Relaxed structures: CoAg2Cu

Biaxial strain was applied to CoAg2Cu in the (010) plane. Positive strain is tensile. Indices refer to the conventional cell of the ordered crystal (P2/m). On the hexagonal axes of the simpler crystal in which Co and Cu aren't told apart, (010) is of the type {11-20}. The atoms and the rest of the lattice relaxed, so that the only stress is the imposed one.

CoAg2Cu (P2/m), -1.6% biaxial strain in the (010) plane, spin-polarized, relaxed in PBEsol (Quantum ESPRESSO) (doubtful):
{"group": "P2/m", "cell": {"a": 4.605, "b": 2.7, "c": 4.692, "beta": 110.13}, "sites": [["Ag", "1a", 0, 0, 0], ["Ag", "1f", 0, 0.5, 0.5], ["Co", "1g", 0.5, 0, 0.5], ["Cu", "1e", 0.5, 0.5, 0]]}

CoAg2Cu (P2/m), -0.8% biaxial strain in the (010) plane, spin-polarized, relaxed in PBEsol (Quantum ESPRESSO) (doubtful):
{"group": "P2/m", "cell": {"a": 4.643, "b": 2.681, "c": 4.73, "beta": 110.13}, "sites": [["Ag", "1a", 0, 0, 0], ["Ag", "1f", 0, 0.5, 0.5], ["Co", "1g", 0.5, 0, 0.5], ["Cu", "1e", 0.5, 0.5, 0]]}

CoAg2Cu (P2/m), +0.8% biaxial strain in the (010) plane, spin-polarized, relaxed in PBEsol (Quantum ESPRESSO) (doubtful):
{"group": "P2/m", "cell": {"a": 4.718, "b": 2.646, "c": 4.807, "beta": 110.13}, "sites": [["Ag", "1a", 0, 0, 0], ["Ag", "1f", 0, 0.5, 0.5], ["Co", "1g", 0.5, 0, 0.5], ["Cu", "1e", 0.5, 0.5, 0]]}

CoAg2Cu (P2/m), +1.6% biaxial strain in the (010) plane, spin-polarized, relaxed in PBEsol (Quantum ESPRESSO) (doubtful):
{"group": "P2/m", "cell": {"a": 4.755, "b": 2.632, "c": 4.845, "beta": 110.13}, "sites": [["Ag", "1a", 0, 0, 0], ["Ag", "1f", 0, 0.5, 0.5], ["Co", "1g", 0.5, 0, 0.5], ["Cu", "1e", 0.5, 0.5, 0]]}

CoAg2Cu (P2/m), +1.6% biaxial strain in the (010) plane, other dimensions held, spin-polarized, relaxed in PBEsol (Quantum ESPRESSO) (doubtful):
{"group": "P2/m", "cell": {"a": 4.755, "b": 2.663, "c": 4.845, "beta": 110.13}, "sites": [["Ag", "1a", 0, 0, 0], ["Ag", "1f", 0, 0.5, 0.5], ["Co", "1g", 0.5, 0, 0.5], ["Cu", "1e", 0.5, 0.5, 0]]}
